Relaxed structures: Mg2HgS3

In Mg2HgS3, one Hg atom in 4 was replaced by Ga, In or Sb. All runs used one cell of 24 atoms, in which the atoms and the lattice relaxed.

Mg2HgS3 (Fdd2), relaxed in PBEsol:
{"group": "Fdd2", "cell": {"a": 8.076, "b": 24.229, "c": 11.474}, "sites": [["Hg", "16b", 0.0007, 0.3312, 0.5008], ["Mg", "8a", 0, 0, 0.5016], ["Mg", "8a", 0, 0, 0.9998], ["Mg", "16b", 0.0018, 0.3342, 0.0022], ["S", "16b", 0.0003, 0.2461, 0.6308], ["S", "16b", 0.0073, 0.0828, 0.6233], ["S", "16b", 0.0092, 0.4184, 0.6248]]}

Mg2HgS3 (Fdd2), relaxed in HISS:
{"group": "Fdd2", "cell": {"a": 8.08, "b": 24.243, "c": 11.461}, "sites": [["Hg", "16b", 0.0003, 0.1686, 0.001], ["Mg", "8a", 0, 0, 0.0002], ["Mg", "8a", 0, 0, 0.5014], ["Mg", "16b", 0.0013, 0.3342, 0.002], ["S", "16b", 0, 0.2461, 0.6307], ["S", "16b", 0.0078, 0.0828, 0.6231], ["S", "16b", 0.0087, 0.4186, 0.6251]]}

Ga substituting for Hg in Mg2HgS3 (Fdd2), 1 in 4, relaxed in r2SCAN:
24
Lattice="-3.9912 0.0094 -5.7362 4.0706 0.0284 -5.7921 -4.0594 -12.1718 0.0677" pbc="T T T"
S -1.889 -4.2 -10.174
S -1.873 -8.057 -9.997
Hg -2.056 -1.824 -8.712
Hg -1.993 -10.225 -8.582
Mg -1.939 -6.074 -8.601
S 0.045 -5.975 -7.218
S -4.079 -10.048 -7.104
S -3.985 -5.981 -7.141
S 0.122 -1.98 -7.139
Hg 0.043 -8.158 -5.772
Mg 0.026 -3.988 -5.799
Mg -3.998 -12.112 -5.737
Mg -4.004 -8.059 -5.691
Ga -4.081 -4.125 -5.7
Mg -3.943 -0.079 -5.745
S -1.954 -11.855 -4.467
S -2.106 -4.063 -4.406
S -1.928 -0.168 -4.356
S -2.038 -7.982 -4.249
Mg -1.979 -10.03 -2.905
Mg -2.052 -6.009 -2.847
Mg -2.064 -2.086 -2.848
S -3.894 -10.286 -1.409
S -0.17 -2.253 -1.252

Ga substituting for Hg in Mg2HgS3 (Fdd2), 1 in 4, relaxed in PBEsol:
24
Lattice="-4.0095 -0.0002 -5.7301 4.0466 0.0065 -5.7563 -4.038 -12.086 0.0197" pbc="T T T"
S -1.961 -4.085 -10.127
S -1.902 -8.005 -10.01
Hg -1.983 -10.14 -8.601
Mg -1.978 -6.027 -8.605
Hg -2.029 -1.924 -8.648
S -4.006 -5.98 -7.162
S 0.024 -5.937 -7.232
S 0.079 -1.982 -7.157
S -4.072 -10.023 -7.135
Mg -4.023 -12.049 -5.756
Hg 0.042 -8.061 -5.768
Mg -0.006 -3.984 -5.781
Mg -4.001 -8.033 -5.725
Ga -4.067 -4.095 -5.712
Mg -3.996 -0.068 -5.721
S -2.002 -11.937 -4.393
S -2.077 -4.041 -4.395
S -1.974 -0.141 -4.354
S -2.042 -7.993 -4.273
Mg -1.992 -10.016 -2.897
Mg -2.031 -6.008 -2.878
Mg -2.031 -2.067 -2.869
S -3.926 -10.184 -1.415
S -0.085 -2.181 -1.325

In substituting for Hg in Mg2HgS3 (Fdd2), 1 in 4, relaxed in r2SCAN:
24
Lattice="-4.0711 -0.0056 -5.78 4.084 0.0005 -5.789 -4.0867 -12.2237 -0.0009" pbc="T T T"
Mg -4.067 -12.2 -11.564
S -1.937 -8.112 -10.128
S -2.163 -4.143 -10.088
Hg -2.027 -10.257 -8.684
Mg -2.035 -6.157 -8.678
Hg -2.024 -1.919 -8.689
S -4.076 -6.246 -7.298
S 0.001 -5.992 -7.323
S -4.153 -10.215 -7.218
S 0.1 -2.027 -7.199
Mg -4.064 -8.219 -5.805
Hg 0.014 -8.108 -5.807
In -4.124 -4.14 -5.754
Mg -0.018 -4.053 -5.828
Mg 0.008 -0.002 -5.81
S -2.039 -12.065 -4.446
S -2.025 -0.127 -4.421
S -2.111 -8.122 -4.326
S -1.959 -4.088 -4.305
Mg -2.026 -10.143 -2.931
Mg -2.049 -6.133 -2.911
Mg -2.041 -2.04 -2.902
S -3.981 -10.242 -1.458
S -0.085 -1.996 -1.405

In substituting for Hg in Mg2HgS3 (Fdd2), 1 in 4, relaxed in PBEsol:
24
Lattice="-4.0538 -0.006 -5.765 4.063 -0.0005 -5.7714 -4.0666 -12.1629 -0.0036" pbc="T T T"
S -1.942 -8.087 -10.104
S -2.157 -4.108 -10.053
Hg -2.013 -10.202 -8.663
Mg -2.029 -6.13 -8.656
Hg -2.021 -1.924 -8.662
S -4.06 -6.207 -7.269
S 0.001 -5.98 -7.297
S -4.118 -10.169 -7.211
S 0.08 -2.02 -7.196
Mg -0.001 -12.126 -5.767
Mg -4.043 -8.184 -5.791
Hg 0.018 -8.064 -5.79
Mg -0.021 -4.036 -5.817
Mg 0.005 -0.006 -5.795
In -4.107 -4.113 -5.736
S -2.037 -12.032 -4.419
S -2.018 -0.105 -4.403
S -2.085 -8.088 -4.325
S -1.955 -4.066 -4.297
Mg -2.017 -10.098 -2.921
Mg -2.036 -6.106 -2.905
Mg -2.029 -2.024 -2.898
S -3.976 -10.171 -1.455
S -0.071 -1.982 -1.408

Sb substituting for Hg in Mg2HgS3 (Fdd2), 1 in 4, spin-polarized, relaxed in r2SCAN:
24
Lattice="-4.0967 -0.054 -5.8096 4.0311 -0.0155 -5.7636 -4.1214 -12.3371 -0.0956" pbc="T T T"
S -2.037 -8.221 -10.246
S -2.21 -4.134 -10.103
Hg -2.108 -10.351 -8.788
Mg -2.11 -6.238 -8.801
Hg -2.172 -1.845 -8.56
S -4.203 -6.578 -7.581
S -4.238 -10.414 -7.348
S -0.126 -6.049 -7.339
S 0.027 -2.057 -7.234
Mg -4.136 -8.4 -5.969
Hg -0.069 -8.184 -5.855
Mg -0.027 -4.078 -5.863
Mg -0.017 -0.052 -5.812
Sb -4.052 -4.729 -5.549
S -2.119 -12.193 -4.516
S -2.218 -8.235 -4.447
S -2.049 -0.086 -4.44
S -1.822 -4.054 -4.184
Mg -2.089 -10.238 -3.029
Mg -2.17 -6.214 -3.037
Mg -2 -1.974 -2.886
S -4.041 -10.29 -1.547
S -0.122 -1.95 -1.356
Mg -4.105 -12.282 -0.105

Sb substituting for Hg in Mg2HgS3 (Fdd2), 1 in 4, spin-polarized, relaxed in PBEsol:
24
Lattice="-4.07 -0.0553 -5.7801 4.0262 -0.027 -5.7494 -4.0901 -12.2358 -0.1018" pbc="T T T"
S -2.003 -8.17 -10.215
S -2.21 -4.068 -10.047
Hg -2.068 -10.269 -8.761
Mg -2.059 -6.182 -8.784
Hg -2.169 -1.858 -8.541
S -4.151 -6.489 -7.555
S -4.175 -10.322 -7.331
S -0.089 -6.027 -7.313
S 0.023 -2.041 -7.232
Mg -8.14 -12.262 -5.883
Mg -4.093 -8.315 -5.948
Mg -0.021 -4.049 -5.859
Hg -0.041 -8.14 -5.846
Mg -0.007 -0.058 -5.793
Sb -4.051 -4.699 -5.509
S -2.086 -12.116 -4.499
S -2.167 -8.172 -4.447
S -2.021 -0.075 -4.404
S -1.824 -4.012 -4.2
Mg -2.061 -10.162 -3.021
Mg -2.151 -6.16 -3.042
Mg -1.976 -1.96 -2.857
S -4.016 -10.214 -1.543
S -0.101 -2.012 -1.313

Sb substituting for Hg in Mg2HgS3 (Fdd2), 1 in 4, spin-polarized, relaxed in HISS:
24
Lattice="-4.082 -0.0574 -5.8071 3.9973 -0.0119 -5.7475 -4.1077 -12.2998 -0.1024" pbc="T T T"
S -2.076 -8.208 -10.235
S -2.184 -4.134 -10.099
Hg -2.122 -10.317 -8.78
Mg -2.135 -6.236 -8.784
Hg -2.146 -1.852 -8.561
S -4.214 -6.565 -7.562
S -4.228 -10.388 -7.348
S -0.157 -6.04 -7.319
S 0.008 -2.054 -7.219
Mg -4.14 -8.384 -5.963
Hg -0.096 -8.154 -5.851
Mg -0.036 -4.069 -5.846
Mg -0.023 -0.051 -5.798
Sb -4.021 -4.697 -5.552
S -2.12 -12.169 -4.504
S -2.221 -8.212 -4.45
S -2.047 -0.069 -4.429
S -1.827 -4.041 -4.165
Mg -2.093 -10.209 -3.028
Mg -2.169 -6.204 -3.027
Mg -1.986 -1.957 -2.882
S -4.046 -10.238 -1.558
S -0.103 -1.917 -1.379
Mg -4.088 -12.232 -0.123
